Relaxed structures: HfSe2

Hydrostatic pressure was applied to HfSe2. The atoms and the lattice relaxed at each pressure.

HfSe2 (P-3m1), at 1 GPa, relaxed in PBE+D3(BJ) (GPAW):
{"group": "P-3m1", "cell": {"a": 3.695, "c": 5.973}, "sites": [["Hf", "1a", 0, 0, 0], ["Se", "2d", "1/3", "2/3", 0.2664]]}

HfSe2 (P-3m1), at 4 GPa, relaxed in PBE+D3(BJ) (GPAW):
{"group": "P-3m1", "cell": {"a": 3.642, "c": 5.801}, "sites": [["Hf", "1a", 0, 0, 0], ["Se", "2d", "1/3", "2/3", 0.2759]]}
